Relaxed structures: SiC

In SiC, one C atom in 24 was replaced by B, N or P. All runs used one cell of 48 atoms, in which the atoms and the lattice relaxed.

B substituting for C in SiC (P63mc), 1 in 24, relaxed in r2SCAN (VASP):
{"group": "R3", "cell": {"a": 10.679, "c": 15.21}, "sites": [["B", "3a", 0, 0, 0.7914], ["C", "3a", 0, 0, 0.1247], ["C", "3a", 0, 0, 0.4579], ["C", "9b", 0, 0.5007, 0.7917], ["C", "9b", 0.0002, 0.1665, 0.2916], ["C", "9b", 0.0004, 0.667, 0.6252], ["C", "9b", 0.0021, 0.5008, 0.1246], ["C", "9b", 0.1648, 0.4982, 0.6266], ["C", "9b", 0.1656, 0.4988, 0.2898], ["C", "9b", 0.1677, 0.3355, 0.7921], ["Si", "3a", 0, 0, 0.3331], ["Si", "3a", 0, 0, 0.6645], ["Si", "3a", 0, 0, 0.9993], ["Si", "9b", 0.0008, 0.667, 0.5], ["Si", "9b", 0.0008, 0.1665, 0.1666], ["Si", "9b", 0.001, 0.5001, 0.3339], ["Si", "9b", 0.1634, 0.4966, 0.5017], ["Si", "9b", 0.1666, 0.8329, 0.0003], ["Si", "9b", 0.1668, 0.3338, 0.3331], ["Si", "9b", 0.167, 0.0008, 0.4993]]}

B substituting for C in SiC (P63mc), 1 in 24, relaxed in PBEsol (Quantum ESPRESSO):
{"group": "R3", "cell": {"a": 10.68, "c": 15.21}, "sites": [["B", "3a", 0, 0, 0.1249], ["C", "3a", 0, 0, 0.4579], ["C", "3a", 0, 0, 0.7912], ["C", "9b", 0, 0.5008, 0.125], ["C", "9b", 0.0002, 0.1666, 0.6249], ["C", "9b", 0.0004, 0.667, 0.9585], ["C", "9b", 0.0021, 0.5008, 0.4579], ["C", "9b", 0.1648, 0.4981, 0.96], ["C", "9b", 0.1657, 0.4988, 0.6231], ["C", "9b", 0.1677, 0.3355, 0.1254], ["Si", "3a", 0, 0, 0.3325], ["Si", "3a", 0, 0, 0.6664], ["Si", "3a", 0, 0, 0.9979], ["Si", "9b", 0.0009, 0.667, 0.8334], ["Si", "9b", 0.0009, 0.1665, 0.4999], ["Si", "9b", 0.0011, 0.5002, 0.6673], ["Si", "9b", 0.1633, 0.4965, 0.8351], ["Si", "9b", 0.1667, 0.8329, 0.3336], ["Si", "9b", 0.1668, 0.3339, 0.6664], ["Si", "9b", 0.167, 0.0009, 0.8326]]}

N substituting for C in SiC (P63mc), 1 in 24, spin-polarized, relaxed in r2SCAN (VASP):
{"group": "R3", "cell": {"a": 10.626, "c": 15.132}, "sites": [["C", "3a", 0, 0, 0.1249], ["C", "3a", 0, 0, 0.4585], ["C", "9b", 0.0001, 0.667, 0.2915], ["C", "9b", 0.0001, 0.4997, 0.7916], ["C", "9b", 0.0002, 0.1665, 0.6261], ["C", "9b", 0.0016, 0.5013, 0.4578], ["C", "9b", 0.1657, 0, 0.9574], ["C", "9b", 0.1666, 0.4998, 0.9583], ["C", "9b", 0.1669, 0.8319, 0.4583], ["N", "3a", 0, 0, 0.791], ["Si", "3a", 0, 0, 0.0006], ["Si", "3a", 0, 0, 0.3334], ["Si", "3a", 0, 0, 0.665], ["Si", "9b", 0.0001, 0.1689, 0.8338], ["Si", "9b", 0.0002, 0.167, 0.5003], ["Si", "9b", 0.0002, 0.6662, 0.8335], ["Si", "9b", 0.0005, 0.5004, 0], ["Si", "9b", 0.1661, 0.8324, 0.6664], ["Si", "9b", 0.1663, 0.4994, 0.8337], ["Si", "9b", 0.1667, 0.8332, 0.0001]]}

N substituting for C in SiC (P63mc), 1 in 24, spin-polarized, relaxed in PBEsol (Quantum ESPRESSO):
{"group": "R3", "cell": {"a": 10.629, "c": 15.132}, "sites": [["C", "3a", 0, 0, 0.125], ["C", "3a", 0, 0, 0.4585], ["C", "9b", 0, 0.1656, 0.9574], ["C", "9b", 0, 0.667, 0.2915], ["C", "9b", 0.0001, 0.4996, 0.7916], ["C", "9b", 0.0002, 0.1665, 0.6261], ["C", "9b", 0.0016, 0.5013, 0.4578], ["C", "9b", 0.1666, 0.4998, 0.9584], ["C", "9b", 0.1669, 0.8319, 0.4583], ["N", "3a", 0, 0, 0.791], ["Si", "3a", 0, 0, 0.0007], ["Si", "3a", 0, 0, 0.3334], ["Si", "3a", 0, 0, 0.6651], ["Si", "9b", 0.0001, 0.1687, 0.8337], ["Si", "9b", 0.0002, 0.1671, 0.5004], ["Si", "9b", 0.0002, 0.6661, 0.8335], ["Si", "9b", 0.0006, 0.5004, 0], ["Si", "9b", 0.1662, 0.8324, 0.6664], ["Si", "9b", 0.1663, 0.4994, 0.8337], ["Si", "9b", 0.1667, 0.8332, 0]]}

P substituting for C in SiC (P63mc), 1 in 24, spin-polarized, relaxed in r2SCAN (VASP):
{"group": "R3", "cell": {"a": 10.727, "c": 15.284}, "sites": [["C", "3a", 0, 0, 0.4576], ["C", "3a", 0, 0, 0.7913], ["C", "9b", 0.0001, 0.1695, 0.2943], ["C", "9b", 0.0002, 0.1663, 0.6249], ["C", "9b", 0.0004, 0.5016, 0.125], ["C", "9b", 0.0007, 0.6672, 0.9587], ["C", "9b", 0.0044, 0.5021, 0.4575], ["C", "9b", 0.1645, 0.4975, 0.6219], ["C", "9b", 0.169, 0.8308, 0.1257], ["P", "3a", 0, 0, 0.1243], ["Si", "3a", 0, 0, 0.333], ["Si", "3a", 0, 0, 0.6665], ["Si", "3a", 0, 0, 0.9832], ["Si", "9b", 0.0001, 0.6663, 0.5007], ["Si", "9b", 0.0002, 0.5002, 0.3326], ["Si", "9b", 0.0013, 0.5006, 0.6679], ["Si", "9b", 0.0023, 0.1655, 0.5002], ["Si", "9b", 0.1444, 0.4777, 0.8394], ["Si", "9b", 0.1667, 0.8319, 0.3345], ["Si", "9b", 0.1676, 0.0023, 0.8313]]}

P substituting for C in SiC (P63mc), 1 in 24, spin-polarized, relaxed in PBEsol (Quantum ESPRESSO):
{"group": "R3", "cell": {"a": 10.726, "c": 15.28}, "sites": [["C", "3a", 0, 0, 0.1241], ["C", "3a", 0, 0, 0.4581], ["C", "9b", 0, 0.1694, 0.9612], ["C", "9b", 0.0001, 0.1663, 0.2916], ["C", "9b", 0.0004, 0.5016, 0.7917], ["C", "9b", 0.0007, 0.6672, 0.6254], ["C", "9b", 0.0044, 0.5023, 0.124], ["C", "9b", 0.1641, 0.4973, 0.2885], ["C", "9b", 0.1689, 0.8306, 0.7924], ["P", "3a", 0, 0, 0.7909], ["Si", "3a", 0, 0, 0.3332], ["Si", "3a", 0, 0, 0.6493], ["Si", "3a", 0, 0, 0.9995], ["Si", "9b", 0, 0.6662, 0.1674], ["Si", "9b", 0.0002, 0.5002, 0.9993], ["Si", "9b", 0.0013, 0.5007, 0.3347], ["Si", "9b", 0.0024, 0.1654, 0.1669], ["Si", "9b", 0.1438, 0.4771, 0.5063], ["Si", "9b", 0.1667, 0.8319, 0.0011], ["Si", "9b", 0.1677, 0.0024, 0.4979]]}
